Tl4Ga4S3Se5 (P3m1)

This crystal was derived from In4Ga4S3Se5 (P3m1; itself made from InSe by substitution) by replacing In by Tl.

The geometry is from PBE+D3(BJ) (GPAW, 550 eV cutoff) under symmetry constraints. Single-point runs followed with r2SCAN+D3(BJ) (VASP).

Computing times, on virtual CPUs of a shared server
Method | k-points | One run
PBE+D3(BJ) (GPAW) | 9×9×1 | 1.8 min on 8 CPUs
r2SCAN+D3(BJ) (VASP) | 9×9×1 | not given
One run is the wall time to compute the 16-atom cell from scratch, at fixed geometry with those k-points, plus any analysis of its bands, orbitals and charges, which differs between methods.

Spin-orbit coupling is left out of the properties listed below, though the crystal holds Tl. The formation energy's elemental references include the S8 molecule.

The crystal is trigonal (P3m1). Its primitive cell in extended XYZ format, in Å:
16
Lattice="3.8785 0 0 -1.9392 3.3589 0 0 0 32.2887" pbc="T T T"
S 0 2.239 9.942
S 1.939 1.12 7.052
S 0 2.239 14.317
Ga 1.939 1.12 13.358
Ga 1.939 1.12 10.892
Ga 0 2.239 21.379
Ga 1.939 1.12 26.768
Se 1.939 1.12 1.457
Se 0 2.239 25.628
Se 1.939 1.12 17.29
Se 1.939 1.12 22.522
Se 0 2.239 30.866
Tl 0 2.239 5.761
Tl 0 2.239 2.93
Tl 1.939 1.12 29.391
Tl 0 2.239 18.757

Band gap (eV): PBE+D3(BJ) gives 0.06, r2SCAN+D3(BJ) gives 0.35
Formation energy (eV/atom): PBE+D3(BJ) gives −0.357
Volume per atom (Å³): PBE+D3(BJ) gives 26.29
Harmonic-mean electron mass (m_e): r2SCAN+D3(BJ) gives 0.075
Harmonic-mean hole mass (m_e): r2SCAN+D3(BJ) gives 0.34

The PBE+D3(BJ) gap is so narrow that the bands may be crossed or inverted. The hybrid PBE0@PBE in the program GPAW has no result, as it needs a gap in the underlying bands, and they have none.